Relaxed structures from a DFT study of interstitial Ta in HfO2 (P21/c)

They can include metastable forms and reference structures, such as a clean host or a free molecule. Learned potentials proposed many of the starting structures, and made any amorphous part.

A periodic cell (Hf48O96Ta, atomic moments summing to 0.8 μB), relaxed in r2SCAN:
145
Lattice="-4.249 10.3634 -5.2171 -4.249 -10.3634 -5.2171 -6.8419 0 10.4537" pbc="T T T"
Hf -7.783 0.194 -8.833
O -8.763 -1.356 -7.7
O -6.837 -4.301 -7.039
O -6.921 0.816 -6.986
Hf -10.29 -0.208 -6.727
Hf -8.028 -2.814 -6.318
Hf -8.026 2.387 -6.322
O -6.292 3.462 -6.058
O -6.326 -1.737 -6
O -4.463 1.268 -5.397
O -4.547 -9.089 -5.325
O -4.483 -3.913 -5.332
O -9.582 1.25 -5.341
O -4.47 6.445 -5.341
O -9.111 -1.256 -5.154
O -7.298 -3.468 -4.412
O -7.258 1.744 -4.436
O -7.308 6.895 -4.413
Hf -10.64 -2.422 -4.185
Hf -5.545 2.822 -4.153
Hf -5.574 -7.551 -4.145
Hf -5.565 -2.389 -4.133
Hf -5.612 7.977 -4.13
Hf -8.395 0.211 -3.77
Hf -8.45 -4.999 -3.705
Hf -3.355 -4.944 -3.691
Hf -3.34 0.212 -3.701
Hf -8.467 5.387 -3.7
Hf -3.315 5.413 -3.706
O -6.693 -0.846 -3.454
O -6.734 -6.061 -3.42
O -11.839 -0.918 -3.437
O -6.736 4.311 -3.434
O -9.963 1.323 -2.792
O -4.903 1.337 -2.756
O -5.028 -8.973 -2.68
O -10.026 -3.893 -2.744
O -4.926 -3.848 -2.719
O -4.903 6.504 -2.742
O -9.415 -1.429 -2.631
O -4.41 -6.496 -2.509
O -4.419 -1.336 -2.499
O -9.539 3.838 -2.508
O -4.429 3.846 -2.501
O -7.7 -4.381 -1.822
O -2.616 -4.306 -1.785
O -7.711 0.846 -1.834
O -2.606 0.87 -1.807
O -7.718 6.051 -1.816
Hf -10.885 -0.246 -1.723
O -12.731 0.863 -1.673
Hf -5.99 -5.418 -1.525
Hf -5.993 -0.224 -1.535
Hf -5.998 4.96 -1.546
Hf -8.848 -2.853 -1.128
Hf -3.804 -2.806 -1.083
Hf -8.869 2.369 -1.096
Hf -3.782 2.376 -1.092
Hf -8.906 7.561 -1.096
O -7.099 -1.786 -0.861
O -7.177 -6.932 -0.803
O -2.099 -1.722 -0.813
O -7.172 3.458 -0.818
O -2.075 3.472 -0.816
O -7.186 8.629 -0.817
O -12.284 -1.591 -0.711
O -10.491 1.331 -0.192
O -10.433 -3.957 -0.114
O -5.348 -3.954 -0.113
O -5.362 1.252 -0.131
O -5.341 6.429 -0.142
O -9.737 -1.342 -0.038
O -9.965 -6.457 0.137
O -4.857 -6.454 0.102
O -4.862 -1.256 0.129
O -4.88 3.915 0.112
O -9.944 4.002 0.096
Ta -12.295 0.233 0.419
O -8.152 -8.667 0.842
O -13.206 -3.498 0.775
O -8.117 -3.508 0.784
O -8.184 1.704 0.776
O -3.062 1.734 0.807
O -8.131 6.88 0.776
O -13.397 1.986 0.983
Hf -6.427 -7.564 1.069
Hf -11.433 -2.391 1.079
Hf -6.445 -2.374 1.079
Hf -6.469 2.789 1.079
Hf -11.541 2.948 1.084
Hf -9.43 0.144 1.448
Hf -9.299 -4.978 1.534
Hf -4.233 0.224 1.52
Hf -9.303 5.432 1.528
O -7.594 -6.068 1.813
O -7.646 -0.907 1.805
O -2.516 -0.85 1.794
O -7.625 4.292 1.824
O -12.672 4.457 1.803
O -12.898 -1.072 1.916
O -11.157 1.187 2.269
O -10.851 -3.878 2.524
O -5.774 -3.848 2.493
O -5.821 1.331 2.489
O -10.865 6.529 2.518
O -10.399 -6.536 2.747
O -10.409 -1.361 2.748
O -5.331 -1.327 2.736
O -10.406 3.796 2.739
O -5.301 3.825 2.731
O -10.382 9.04 2.763
O -8.547 -4.294 3.419
O -8.681 0.883 3.362
O -3.521 0.851 3.431
O -8.54 6.104 3.406
Hf -11.969 -5.393 3.704
Hf -6.84 -5.384 3.688
Hf -12.012 -0.246 3.729
Hf -6.92 -0.205 3.666
Hf -11.981 4.991 3.711
Hf -6.847 4.964 3.697
Hf -9.75 -2.816 4.148
Hf -4.665 2.363 4.147
Hf -9.778 -7.964 4.183
Hf -9.713 2.4 4.177
Hf -9.751 7.557 4.178
O -8.046 -6.87 4.419
O -8.052 -1.695 4.439
O -8.03 3.476 4.453
O -6.223 -3.885 5.107
O -6.233 1.25 5.115
O -10.852 -6.409 5.331
O -10.856 -1.248 5.345
O -10.826 3.942 5.348
O -5.724 -1.241 5.357
O -10.932 9.068 5.36
O -9.026 -3.422 6.05
O -8.997 1.721 6.043
Hf -7.293 -2.363 6.32
Hf -7.267 2.799 6.34
Hf -5.073 0.185 6.764
O -8.454 -0.855 7.046
O -8.457 4.297 7.043
O -6.59 1.32 7.755
Hf -7.74 -0.227 8.949

A periodic cell (Hf48O96Ta, charge +2, atomic moments summing to 0.8 μB), relaxed in r2SCAN:
145
Lattice="-4.249 10.3634 -5.2171 -4.249 -10.3634 -5.2171 -6.8419 0 10.4537" pbc="T T T"
Hf -7.624 0.191 -8.905
O -8.69 -1.331 -7.705
O -6.844 -4.288 -7.05
O -6.879 0.869 -7.021
Hf -10.252 -0.202 -6.729
Hf -8.041 -2.798 -6.304
Hf -8.039 2.375 -6.27
O -6.308 3.478 -6.075
O -6.299 -1.737 -6.021
O -4.504 1.252 -5.352
O -4.515 -9.181 -5.323
O -9.609 1.265 -5.309
O -4.49 6.421 -5.346
O -9.091 -1.25 -5.101
O -7.264 -3.485 -4.426
O -7.283 1.736 -4.41
O -7.294 6.937 -4.387
Hf -5.611 -7.575 -4.094
Hf -10.667 -2.375 -4.128
Hf -5.615 -2.33 -4.109
Hf -5.558 2.813 -4.148
Hf -5.571 7.996 -4.114
Hf -8.47 -4.966 -3.686
Hf -8.481 0.232 -3.692
Hf -3.371 0.214 -3.687
Hf -8.426 5.398 -3.704
Hf -3.345 5.396 -3.714
O -6.755 -6.051 -3.374
Hf -3.552 -4.956 -3.397
O -11.843 -0.868 -3.419
O -6.751 -0.857 -3.414
O -6.704 4.33 -3.436
O -4.921 -9.017 -2.708
O -10.039 -3.843 -2.724
O -10.044 1.331 -2.705
O -4.926 1.351 -2.73
O -4.891 6.515 -2.738
O -5.041 -3.749 -2.633
O -9.536 -1.329 -2.495
O -4.44 -1.289 -2.48
O -9.478 3.824 -2.508
O -4.398 3.852 -2.5
O -4.511 -6.507 -2.399
O -7.761 -4.311 -1.788
O -12.847 0.789 -1.79
O -7.726 0.874 -1.809
O -2.595 0.902 -1.834
O -7.703 6.039 -1.794
O -2.609 -4.258 -1.736
Hf -11.097 -0.232 -1.518
Hf -6.017 -0.191 -1.51
Hf -5.987 4.963 -1.524
Hf -6.086 -5.388 -1.439
Hf -8.9 -2.788 -1.084
Hf -8.88 2.377 -1.077
Hf -3.79 2.376 -1.088
Hf -8.855 7.574 -1.085
Hf -3.828 -2.743 -1.023
O -12.245 3.342 -0.861
O -7.219 -6.895 -0.755
O -12.285 -1.738 -0.809
O -7.171 -1.712 -0.801
O -2.093 -1.692 -0.771
O -7.155 3.455 -0.812
O -2.063 3.471 -0.769
O -7.153 8.651 -0.8
O -10.455 -3.925 -0.116
O -5.355 -3.921 -0.078
O -10.463 1.259 -0.1
O -5.346 1.262 -0.115
O -5.334 6.441 -0.122
O -10.404 6.478 -0.122
O -4.889 -6.438 0.145
O -9.982 -1.257 0.118
O -4.876 -1.245 0.133
O -9.962 3.928 0.109
O -4.857 3.926 0.127
O -10.017 -6.445 0.202
O -8.166 -8.641 0.83
O -13.253 -3.492 0.796
O -8.142 -3.455 0.793
O -13.25 1.669 0.812
O -8.14 1.723 0.802
O -3.047 1.713 0.802
O -8.127 6.912 0.811
Hf -6.448 -7.555 1.118
Hf -11.561 -2.367 1.086
Hf -6.439 -2.369 1.096
Hf -11.523 2.772 1.079
Hf -6.434 2.817 1.093
Hf -9.326 -4.925 1.502
Hf -9.319 0.226 1.519
Hf -4.215 0.221 1.543
Hf -9.316 5.414 1.508
O -12.8 4.353 1.65
O -7.588 -6.009 1.822
O -12.756 -0.894 1.826
O -7.622 -0.878 1.815
O -2.494 -0.857 1.821
O -7.61 4.32 1.801
O -10.869 -3.79 2.498
O -5.731 -3.838 2.492
O -10.909 1.346 2.49
O -5.78 1.344 2.497
O -10.906 6.524 2.491
O -10.433 -1.265 2.714
O -5.304 -1.325 2.731
O -10.475 3.855 2.699
O -5.31 3.856 2.759
O -10.17 -6.28 3.076
O -8.464 -4.105 3.361
O -8.585 0.898 3.391
O -3.474 0.887 3.429
O -8.599 6.043 3.409
Hf -6.712 -5.358 3.63
Hf -12.05 -5.396 3.717
Hf -12.021 -0.197 3.696
Hf -6.863 -0.196 3.683
Hf -11.961 5.001 3.703
Hf -6.88 4.979 3.697
Hf -9.783 -2.644 4.113
Hf -9.798 2.368 4.101
Hf -9.756 7.56 4.137
Hf -9.789 -8.155 4.16
Hf -4.659 2.373 4.152
O -8.068 3.455 4.388
O -8.066 -1.633 4.459
Ta -9.171 -5.352 4.862
O -11.169 -4.049 5.13
O -6.227 1.254 5.102
O -5.717 -1.246 5.334
O -10.832 3.929 5.327
O -10.841 9.066 5.35
O -10.857 -1.268 5.355
O -10.81 -6.573 5.461
O -8.945 -3.55 5.964
O -9.038 1.693 5.981
Hf -7.364 2.749 6.223
Hf -7.273 -2.355 6.295
Hf -5.059 0.202 6.74
O -8.509 -0.907 7.049
O -8.385 4.292 7.061
O -6.636 1.419 7.713
O -6.179 -1.318 7.946
Hf -7.77 -0.253 8.926

A periodic cell (Hf48O96Ta, charge +4, atomic moments summing to 0.9 μB), relaxed in r2SCAN:
145
Lattice="-4.249 10.3634 -5.2171 -4.249 -10.3634 -5.2171 -6.8419 0 10.4537" pbc="T T T"
Hf -7.649 0.015 -8.954
Ta -7.073 2.784 -8.115
O -8.994 1.494 -7.95
O -8.697 -1.295 -7.705
O -6.891 -4.281 -7.071
O -6.802 1.009 -7.105
Hf -10.33 -0.274 -6.712
Hf -8.062 -2.8 -6.282
O -6.371 3.384 -6.225
O -6.231 -6.895 -6.008
O -6.358 -1.663 -6.017
Hf -8.28 2.349 -5.885
O -4.421 -9.177 -5.335
O -4.485 -4.006 -5.346
O -4.507 1.248 -5.344
O -4.5 6.43 -5.337
O -9.733 1.144 -5.226
O -9.131 -1.307 -5.082
O -7.281 -3.495 -4.44
O -7.31 6.888 -4.415
O -7.289 1.661 -4.314
Hf -5.698 -7.568 -4.147
Hf -10.701 -2.402 -4.103
Hf -5.619 -2.339 -4.141
Hf -5.529 2.767 -4.114
Hf -5.627 7.963 -4.143
Hf -8.484 -4.969 -3.693
Hf -3.408 -4.779 -3.703
Hf -3.345 0.199 -3.701
Hf -3.388 5.416 -3.73
Hf -8.516 0.116 -3.604
Hf -8.47 5.394 -3.645
O -6.739 4.285 -3.474
O -6.732 -6.058 -3.364
O -11.858 -0.871 -3.393
O -6.776 -0.907 -3.373
O -10.029 -3.856 -2.712
O -4.94 -3.807 -2.724
O -10.033 1.323 -2.676
O -4.922 1.342 -2.725
O -4.944 6.531 -2.727
O -9.56 -1.354 -2.468
O -4.436 -1.32 -2.493
O -9.579 3.844 -2.454
O -4.422 3.839 -2.519
O -4.378 -6.418 -2.341
O -7.737 -4.312 -1.796
O -2.575 -4.279 -1.842
O -7.725 0.812 -1.766
O -12.833 0.875 -1.761
O -2.597 0.889 -1.825
O -7.717 6.034 -1.793
Hf -6.079 -5.378 -1.463
Hf -11.128 -0.226 -1.509
Hf -5.997 -0.244 -1.494
Hf -5.987 4.962 -1.533
Hf -8.904 -2.814 -1.051
Hf -3.8 -2.796 -1.075
Hf -8.822 2.368 -1.117
Hf -3.798 2.362 -1.108
Hf -8.918 7.545 -1.079
O -12.307 -1.714 -0.788
O -7.177 -1.745 -0.782
O -2.096 -1.711 -0.797
O -7.119 3.428 -0.835
O -7.191 8.625 -0.794
O -7.186 -6.914 -0.744
O -12.255 3.443 -0.741
O -5.352 -3.952 -0.096
O -10.473 -3.928 -0.097
O -5.338 1.243 -0.118
O -10.42 1.258 -0.114
O -10.47 6.439 -0.088
O -5.364 6.419 -0.109
O -9.99 -1.257 0.129
O -4.871 -1.278 0.127
O -4.827 3.914 0.116
O -9.871 3.953 0.095
O -4.951 -6.465 0.241
O -9.998 -6.447 0.162
O -8.211 -8.648 0.844
O -13.276 -3.467 0.803
O -8.159 -3.485 0.826
O -8.157 1.747 0.824
O -3.046 1.679 0.771
O -8.161 6.916 0.807
O -13.184 1.66 0.876
Hf -11.253 2.78 0.98
Hf -11.551 -2.386 1.079
Hf -6.444 -2.396 1.101
Hf -6.418 2.804 1.095
Hf -6.555 -7.569 1.208
Hf -9.284 0.191 1.538
Hf -4.248 0.194 1.532
Hf -9.278 5.413 1.545
Hf -9.356 -4.958 1.552
O -12.746 -0.9 1.831
O -7.594 -0.878 1.812
O -2.492 -0.857 1.815
O -12.703 4.246 1.834
O -7.575 4.324 1.801
O -7.67 -6.061 1.871
O -5.793 -3.855 2.522
O -10.917 -3.832 2.504
O -10.881 1.348 2.491
O -5.782 1.327 2.501
O -10.904 6.497 2.518
O -10.421 -1.325 2.734
O -5.29 -1.34 2.733
O -5.284 3.842 2.746
O -10.387 3.859 2.698
O -10.417 9.021 2.735
O -10.453 -6.503 2.84
O -8.602 -4.303 3.436
O -8.59 0.848 3.428
O -3.455 0.896 3.408
O -8.574 6.047 3.423
Hf -12.062 -5.333 3.61
Hf -6.881 -5.375 3.718
Hf -11.957 -0.226 3.699
Hf -6.862 -0.218 3.712
Hf -11.922 5.026 3.716
Hf -6.86 4.952 3.716
Hf -9.764 -8.005 4.127
Hf -9.747 -2.79 4.13
Hf -9.742 2.362 4.133
Hf -9.746 7.55 4.138
Hf -4.667 2.37 4.152
O -8.037 -1.725 4.421
O -8.046 3.449 4.415
O -6.235 1.249 5.115
O -10.864 -1.28 5.339
O -5.727 -1.263 5.342
O -10.916 3.924 5.308
O -10.871 9.027 5.332
O -10.631 -6.678 5.744
O -9.007 -3.442 6.023
O -9.042 1.73 6.028
Hf -7.278 -2.366 6.312
Hf -7.318 2.791 6.317
Hf -5.1 0.193 6.762
O -8.475 -0.872 7.024
O -8.501 4.329 6.997
O -6.643 1.337 7.726
Hf -7.749 -0.229 8.912

A periodic cell (Hf24O48Ta, charge +1), relaxed in r2SCAN:
73
Lattice="5.9776 -5.1817 -5.2301 5.9776 5.1817 -5.2301 3.3847 0 10.4407" pbc="T T T"
O 8.517 0.839 -7.042
Hf 10.275 -0.175 -6.773
Hf 7.383 2.366 -6.348
Hf 7.087 -2.83 -6.09
O 8.917 -1.686 -5.962
O 10.876 1.249 -5.3
O 6.362 3.985 -5.196
O 11.317 -1.267 -5.131
O 6.157 -1.242 -5.06
O 8.032 1.759 -4.387
O 8.011 -3.417 -4.325
Hf 9.77 -2.376 -4.1
Hf 9.775 2.803 -4.112
Hf 6.889 0.214 -3.669
Hf 11.988 0.227 -3.688
O 8.583 -0.839 -3.422
O 10.393 1.34 -2.712
O 5.114 1.402 -2.674
O 5.311 -3.81 -2.648
O 5.797 -1.308 -2.47
O 10.879 -1.341 -2.504
O 5.912 3.884 -2.54
O 7.636 -4.313 -1.756
O 12.676 0.834 -1.775
O 7.539 0.859 -1.799
O 2.446 0.794 -1.655
Hf 4.255 -0.245 -1.465
Hf 9.322 -0.201 -1.52
Hf 14.438 -0.205 -1.548
Hf 6.416 2.41 -1.061
Hf 6.468 -2.796 -1.046
O 3.123 -1.788 -0.808
O 8.194 -1.721 -0.791
O 8.157 3.447 -0.814
O 4.838 1.261 -0.072
O 9.959 1.252 -0.118
O 5.397 -1.25 0.144
O 10.529 -1.265 0.104
O 7.198 -3.444 0.842
O 7.168 1.725 0.818
O 12.224 1.81 0.843
Hf 8.951 -2.411 1.095
Hf 8.892 2.806 1.079
Hf 6.036 0.205 1.543
Hf 11.102 0.257 1.489
Hf 0.907 0.209 1.585
O 12.913 -0.759 1.668
O 7.825 -0.857 1.827
O 2.667 -0.831 1.809
O 7.715 4.315 1.789
O 4.473 1.337 2.53
O 9.56 1.323 2.499
O 9.412 -3.877 2.586
Ta 12.322 -2.581 2.592
O 10.259 -1.389 2.702
O 4.961 -1.334 2.738
O 10.038 3.822 2.684
O 6.777 0.846 3.437
Hf 3.368 -0.222 3.717
Hf 8.466 -0.205 3.694
Hf 5.577 -2.793 4.144
Hf 5.584 2.375 4.121
O 7.321 -1.746 4.419
O 7.335 3.418 4.358
O 9.201 1.249 5.086
O 8.985 -3.982 5.234
O 4.036 1.274 5.156
O 4.472 -1.241 5.327
O 6.465 1.649 5.972
Hf 8.257 2.827 6.123
Hf 7.966 -2.353 6.38
Hf 5.076 0.195 6.808
O 6.832 -0.837 7.083

A periodic cell (Hf24O48Ta, charge +1), relaxed in r2SCAN:
73
Lattice="5.9776 -5.1817 -5.2301 5.9776 5.1817 -5.2301 3.3847 0 10.4407" pbc="T T T"
O 8.423 0.834 -7.042
Hf 10.135 -0.217 -6.728
Hf 7.243 -2.764 -6.303
O 8.993 -1.742 -6.034
O 10.854 1.237 -5.323
O 6.22 -1.226 -5.2
O 11.339 -1.253 -5.131
O 6.307 3.952 -5.138
O 8.084 1.745 -4.489
O 7.977 -3.311 -4.282
Hf 9.852 2.78 -4.196
Hf 9.792 -2.316 -4.117
Hf 6.949 0.237 -3.787
Hf 12.004 0.212 -3.712
Hf 6.663 -4.958 -3.551
O 8.675 -0.76 -3.475
O 5.37 1.348 -2.791
O 5.177 -3.798 -2.664
O 10.448 1.337 -2.724
O 5.933 -1.403 -2.648
O 10.928 -1.352 -2.511
O 5.71 3.84 -2.482
O 7.58 -4.378 -1.775
Hf 4.457 -0.238 -1.771
O 7.586 0.837 -1.816
O 2.613 0.875 -1.842
O 12.742 0.856 -1.819
Hf 14.463 -0.204 -1.559
Hf 9.334 -0.205 -1.54
Hf 6.466 -2.811 -1.099
Hf 6.442 2.383 -1.091
O 8.226 -1.776 -0.868
O 3.076 -1.735 -0.898
O 8.139 3.426 -0.829
O 4.682 1.242 -0.118
O 9.955 1.251 -0.135
O 5.522 -1.296 -0.016
O 10.491 -1.258 0.087
Ta 2.717 0.049 0.085
O 7.202 -3.469 0.8
O 7.09 1.727 0.776
O 12.259 1.742 0.782
Hf 8.905 -2.371 1.057
Hf 8.871 2.784 1.061
Hf 5.941 0.167 1.487
Hf 11.114 0.209 1.483
O 7.708 -0.869 1.753
O 12.848 -0.843 1.762
O 7.746 4.309 1.788
O 2.456 -0.991 1.854
O 9.587 -3.867 2.503
O 4.357 1.304 2.474
O 9.514 1.328 2.456
O 4.902 -1.332 2.686
O 10.017 -1.347 2.674
O 10.07 3.842 2.691
O 6.704 0.858 3.381
Hf 8.434 -0.212 3.637
Hf 3.349 -0.231 3.715
Hf 5.57 -2.823 4.117
Hf 10.646 2.338 4.079
Hf 5.58 2.372 4.121
O 7.279 -1.73 4.357
O 7.335 3.439 4.392
O 9.031 -3.897 5.124
O 4.022 1.234 5.103
O 9.113 1.269 5.061
O 4.466 -1.265 5.314
O 6.317 1.733 6.025
Hf 8.037 -2.391 6.235
Hf 8.018 2.808 6.268
Hf 5.14 0.197 6.71
O 6.899 -0.853 6.936

A periodic cell (Hf48O96Ta, charge +5), relaxed in r2SCAN:
145
Lattice="-4.249 10.3634 -5.2171 -4.249 -10.3634 -5.2171 -6.8419 0 10.4537" pbc="T T T"
Hf -7.623 0.22 -8.9
O -8.663 -1.349 -7.703
O -6.855 -4.303 -7.034
O -6.861 0.917 -6.955
Hf -10.227 -0.243 -6.702
Hf -7.97 -2.771 -6.283
Hf -8.099 2.411 -6.328
O -6.328 3.539 -6.102
O -6.319 -6.83 -5.968
O -6.305 -1.686 -6.002
O -4.477 6.498 -5.356
O -4.542 -9.086 -5.333
O -4.49 -3.889 -5.338
O -9.526 1.253 -5.289
O -9.117 -1.254 -5.095
Hf -5.283 2.853 -4.617
O -7.258 -3.468 -4.413
O -7.231 6.812 -4.429
O -7.246 1.807 -4.173
Hf -5.543 7.985 -4.154
Hf -5.558 -7.537 -4.105
Hf -10.712 -2.372 -4.113
Hf -5.56 -2.374 -4.136
Hf -3.27 0.198 -3.752
Hf -8.448 -4.952 -3.665
Hf -3.365 -4.923 -3.724
Hf -8.549 0.14 -3.697
Hf -8.503 5.401 -3.689
Hf -3.252 5.482 -3.712
O -6.766 -6.073 -3.38
O -11.88 -0.872 -3.404
O -6.795 -0.897 -3.356
O -6.797 4.093 -3.323
O -5.029 1.304 -2.936
O -4.941 -9.025 -2.697
O -4.922 -3.852 -2.713
O -10.031 -3.836 -2.711
O -10.058 1.327 -2.679
O -4.91 6.472 -2.733
O -4.44 -6.523 -2.493
O -4.424 -1.352 -2.49
O -9.545 -1.309 -2.489
O -4.635 3.692 -2.458
O -9.573 3.837 -2.466
Ta -6.578 2.377 -2.312
O -2.575 -4.248 -1.858
O -2.649 0.892 -1.861
O -7.723 -4.306 -1.783
O -12.883 0.856 -1.782
O -7.749 0.955 -1.792
O -7.694 6.044 -1.823
Hf -6.016 -5.379 -1.513
Hf -5.953 -0.414 -1.499
Hf -11.183 -0.236 -1.525
Hf -5.93 5.186 -1.475
Hf -8.924 -2.818 -1.069
Hf -3.743 -2.84 -1.07
Hf -3.65 2.408 -1.052
Hf -8.895 7.555 -1.063
Hf -9.238 2.406 -0.949
O -7.262 3.473 -0.869
O -7.159 -6.912 -0.785
O -12.292 -1.73 -0.786
O -7.201 -1.73 -0.777
O -2.096 -1.666 -0.759
O -7.172 8.633 -0.783
O -5.565 1.498 -0.537
O -10.474 -3.92 -0.101
O -5.334 -3.901 -0.094
O -10.591 1.214 -0.073
O -10.457 6.438 -0.11
O -5.318 6.521 -0.091
O -9.964 -6.433 0.13
O -4.855 -6.431 0.128
O -9.973 -1.258 0.106
O -4.878 -1.18 0.137
O -10.04 3.923 0.148
O -4.951 3.994 0.13
O -8.156 -8.633 0.828
O -8.159 -3.462 0.814
O -13.245 -3.432 0.812
O -8.201 1.737 0.753
O -3.128 1.706 0.794
O -8.131 6.878 0.796
O -13.341 1.754 0.854
Hf -6.466 -7.541 1.11
Hf -11.521 -2.353 1.101
Hf -6.454 -2.393 1.116
Hf -11.642 2.814 1.146
Hf -6.44 2.816 1.123
Hf -9.339 -4.962 1.526
Hf -9.319 0.188 1.516
Hf -9.318 5.407 1.531
Hf -4.132 0.145 1.635
O -7.612 -6.029 1.811
O -12.737 -0.852 1.82
O -7.599 -0.883 1.806
O -7.621 4.296 1.782
O -12.736 4.368 1.791
O -2.474 -0.923 1.87
O -5.746 1.313 2.393
O -5.77 -3.864 2.502
O -10.912 -3.835 2.505
O -10.865 1.337 2.469
O -10.887 6.538 2.479
O -10.419 -6.504 2.74
O -5.283 -1.358 2.739
O -10.406 -1.322 2.717
O -5.311 3.842 2.737
O -10.422 3.862 2.705
O -8.606 -4.297 3.424
O -8.513 0.881 3.353
O -8.59 6.059 3.408
O -3.453 0.849 3.463
Hf -11.931 5.096 3.606
Hf -11.94 -5.367 3.713
Hf -6.925 -5.367 3.702
Hf -11.981 -0.213 3.656
Hf -6.834 -0.231 3.688
Hf -6.849 4.994 3.695
Hf -9.614 2.381 4.008
Hf -9.78 -7.984 4.14
Hf -9.755 -2.781 4.138
Hf -4.632 2.393 4.145
Hf -9.748 7.59 4.122
O -8.037 -6.936 4.412
O -8.043 -1.688 4.419
O -7.988 3.478 4.398
O -11.255 1.306 4.972
O -6.203 1.262 5.075
O -10.717 4.058 5.248
O -5.717 -1.263 5.336
O -10.851 -1.212 5.335
O -10.843 9.138 5.346
O -10.863 -6.416 5.357
O -9.019 -3.434 6.013
O -9.022 1.736 5.966
Hf -7.294 -2.362 6.286
Hf -7.282 2.815 6.306
Hf -5.095 0.228 6.739
O -8.474 -0.87 7.039
O -8.504 4.277 7.062
O -6.675 1.343 7.707
O -6.183 -1.324 7.952
Hf -7.723 -0.204 8.933

A periodic cell (Hf24O48Ta, atomic moments summing to 0.8 μB), relaxed in r2SCAN:
73
Lattice="5.9776 -5.1817 -5.2301 5.9776 5.1817 -5.2301 3.3847 0 10.4407" pbc="T T T"
O 8.518 0.938 -7.055
Hf 10.191 -0.2 -6.731
Hf 7.327 -2.818 -6.294
Hf 7.311 2.381 -6.279
O 9.001 -1.666 -5.97
O 10.87 1.268 -5.318
O 6.25 -1.273 -5.101
O 11.373 -1.191 -5.09
O 6.165 3.879 -5.072
O 8.101 1.595 -4.497
O 8.05 -3.417 -4.292
Hf 9.82 -2.243 -4.121
Hf 9.784 2.651 -4.085
Hf 6.904 0.194 -3.712
Hf 12.049 0.213 -3.663
O 8.619 -0.839 -3.359
O 8.348 3.94 -3.199
O 5.368 1.322 -2.785
O 5.27 -3.854 -2.683
O 10.468 1.273 -2.663
O 5.864 -1.377 -2.523
O 10.931 -1.333 -2.461
O 5.72 3.827 -2.442
O 7.605 -4.346 -1.768
O 2.567 0.944 -1.841
O 7.656 0.903 -1.813
O 12.787 0.88 -1.793
Hf 4.314 -0.19 -1.672
Hf 9.346 -0.217 -1.479
Hf 14.464 -0.235 -1.491
Hf 6.462 -2.829 -1.077
Hf 6.491 2.391 -1.073
O 8.15 -1.711 -0.767
O 2.945 -1.556 -0.655
O 8.154 3.487 -0.678
O 4.912 1.375 -0.195
O 9.998 1.248 -0.079
O 10.479 -1.275 0.137
O 5.26 -1.199 0.125
O 7.198 -3.46 0.821
Ta 3.491 0.111 0.772
O 7.224 1.706 0.818
O 12.339 1.672 0.801
Hf 8.935 -2.402 1.104
Hf 8.93 2.798 1.13
Hf 11.132 0.216 1.54
Hf 0.837 0.132 1.603
Hf 6.106 0.206 1.583
O 12.817 -0.9 1.836
O 7.77 -0.925 1.854
O 7.744 4.286 1.869
O 4.419 1.352 2.426
O 9.568 -3.869 2.512
O 9.563 1.313 2.518
O 4.952 -1.392 2.801
O 10.076 -1.356 2.756
O 10.058 3.848 2.758
O 6.765 0.856 3.452
Hf 3.351 -0.278 3.716
Hf 8.506 -0.242 3.73
Hf 5.604 -2.828 4.176
Hf 5.584 2.36 4.156
O 7.325 -1.737 4.443
O 7.267 3.46 4.444
O 9.156 -3.942 5.122
O 4.011 1.238 5.113
O 9.131 1.244 5.098
O 4.52 -1.284 5.385
O 6.322 1.685 6.021
Hf 8.072 -2.418 6.308
Hf 8.011 2.792 6.324
Hf 5.142 0.199 6.761
O 6.846 -0.942 7.025

A periodic cell (Hf24O48Ta, charge +2, atomic moments summing to 0.8 μB), relaxed in r2SCAN:
73
Lattice="5.9776 -5.1817 -5.2301 5.9776 5.1817 -5.2301 3.3847 0 10.4407" pbc="T T T"
O 8.384 0.812 -7.013
Hf 10.094 -0.226 -6.714
O 8.958 -1.746 -6.019
O 10.821 1.224 -5.296
O 6.193 -1.21 -5.166
O 6.423 4.022 -5.164
O 11.299 -1.281 -5.118
O 8.056 1.761 -4.442
O 7.964 -3.379 -4.32
Hf 9.767 -2.337 -4.101
Hf 9.83 2.703 -4.142
Hf 6.921 0.24 -3.748
Hf 11.987 0.192 -3.691
Hf 6.623 -4.938 -3.491
O 8.63 -0.8 -3.449
O 5.337 1.351 -2.753
O 10.413 1.324 -2.708
O 5.143 -3.784 -2.634
O 5.894 -1.386 -2.597
O 10.907 -1.337 -2.494
O 5.7 3.842 -2.481
O 7.566 0.841 -1.794
O 12.707 0.849 -1.799
O 2.525 0.91 -1.834
O 7.549 -4.351 -1.741
Hf 4.414 -0.23 -1.741
Hf 14.446 -0.179 -1.556
Hf 9.308 -0.21 -1.517
Hf 6.422 -2.792 -1.053
Hf 6.432 2.391 -1.079
O 3.074 -1.791 -0.913
O 8.167 -1.752 -0.829
O 8.124 3.436 -0.844
O 4.621 1.177 -0.074
O 9.937 1.261 -0.123
Ta 2.526 0.006 -0.002
O 5.394 -1.286 0.068
O 10.464 -1.249 0.101
O 7.153 -3.444 0.837
O 7.064 1.744 0.791
O 12.232 1.764 0.807
Hf 8.866 -2.358 1.074
Hf 8.861 2.793 1.064
Hf 5.954 0.192 1.534
Hf 11.091 0.222 1.496
O 2.535 -0.893 1.831
O 7.692 -0.838 1.777
O 12.832 -0.83 1.774
O 7.731 4.321 1.79
O 9.545 -3.835 2.509
O 4.372 1.335 2.524
O 9.493 1.348 2.473
O 4.878 -1.335 2.698
O 9.986 -1.313 2.685
O 10.05 3.859 2.682
O 6.693 0.872 3.419
Hf 3.343 -0.201 3.729
Hf 8.413 -0.181 3.67
Hf 5.556 -2.812 4.134
Hf 10.569 -2.69 4.121
Hf 5.56 2.399 4.141
Hf 10.634 2.35 4.079
O 7.269 -1.726 4.372
O 7.36 3.449 4.419
O 9.026 -3.882 5.142
O 4 1.259 5.124
O 9.101 1.294 5.095
O 4.445 -1.246 5.314
O 6.296 1.759 6.052
Hf 8 -2.377 6.262
Hf 7.987 2.8 6.289
Hf 5.101 0.212 6.708
O 6.873 -0.818 6.95
